Cs2KZrOCl5 (I4mm)

This crystal was derived from Cs2KZrOF5 (I4mm) by replacing F by Cl.

Structure relaxed by HSE06 in our DFT code. Also run on that structure: G0W0@HSE06 (VASP). Relaxed separately: r2SCAN (our DFT code) and the machine-learned potential SevenNet-l3i5.

Computing times, on virtual CPUs of a shared AMD EPYC server
Method | k-points | One run
HSE06 (our DFT code) | 6×6×6 | 2.5 min on 8 CPUs
r2SCAN (our DFT code) | 6×6×6 | 2 min on 1 CPU
mBEEF (VASP) | 6×6×6 | not given
r2SCAN+rVV10 (our DFT code) | 6×6×6 | 60 s on 1 CPU
RS-DDH (VASP) | 3×3×3 | not given
G0W0@HSE06 (VASP) | 2×2×2 | not given
evGW0@PBEsol (VASP) | 2×2×2 | not given
G0W0+BSE (VASP) | 4×4×4 | not given
SevenNet-l3i5 | n/a | under 1 s on 1 CPU
One run is the wall time to compute the 10-atom cell from scratch, at fixed geometry with those k-points, plus any analysis of its bands, orbitals and charges, which differs between methods. One run of RS-DDH (VASP) leaves out the run for its permittivity. The time of a method with +BSE in its name includes its semilocal bands and screening, but not the run whose gap it borrows.

A machine-learned potential finds that this structure, once disturbed, distorts and gains at least 8 meV per atom. The G0W0@HSE06 gap is rough, as its basis and k-mesh aren't fully converged.

The crystal is tetragonal (I4mm). Its primitive cell in extended XYZ format, in Å:
10
Lattice="-3.9348 3.9348 5.1139 3.9348 -3.9348 5.1139 3.9348 3.9348 -5.1139" pbc="T T T"
O 0 0 9.774
Cl 0 0 5.242
Cl 1.796 1.796 7.724
Cl -1.796 1.796 7.724
Cl 2.139 2.139 2.61
Cl 1.796 -1.796 7.724
K 0 0 2.177
Zr 0 0 7.986
Cs 3.935 0 5.106
Cs 0 3.935 5.106

K has 5 Cl at 3.06 and 1 O at 2.63 Å; Zr has 5 Cl at 2.55 to 2.74 and 1 O at 1.79 Å.

At 0 K, HSE06 finds it unstable, with imaginary vibration at the zone centre (down to 38i cm⁻¹).

Property | HSE06 | G0W0@HSE06 | r2SCAN | SevenNet-l3i5
Band gap (eV) | 5.07 | 6.97 | 4.06 | n/a
Formation energy (eV/atom) | −2.254 | n/a | −2.411 | −2.119
Volume per atom (Å³) | 31.67 | n/a | 30.95 | 32.09
Highest TO phonon at Γ (cm⁻¹) | 846 | n/a | 827 | 786

The self-consistent evGW0@PBEsol in the program VASP gives a band gap of 7.00 eV. Excitons were added by the Bethe-Salpeter equation (G0W0+BSE, in VASP), on r2SCAN bands moved rigidly to the gap of G0W0@HSE06. In tests, such excitons' binding energies lay 10 to 90% above those of published calculations. The ions are held still. In a polar crystal their screening weakens the real binding, at times severalfold if it is well under 1 eV. The equation's k-mesh and limited bands can put its refractive index 5% off, or 10% near the absorption edge. Too narrow a borrowed gap puts the excitons too low by as much, and an index too high. In G0W0+BSE, the lowest direct exciton's binding energy is 2.36 eV, the lowest bright exciton's energy is 6.02 eV and the mean refractive index at 589 nm is 1.62. The binding energy counts from the smallest direct gap, and that exciton is dark or weak.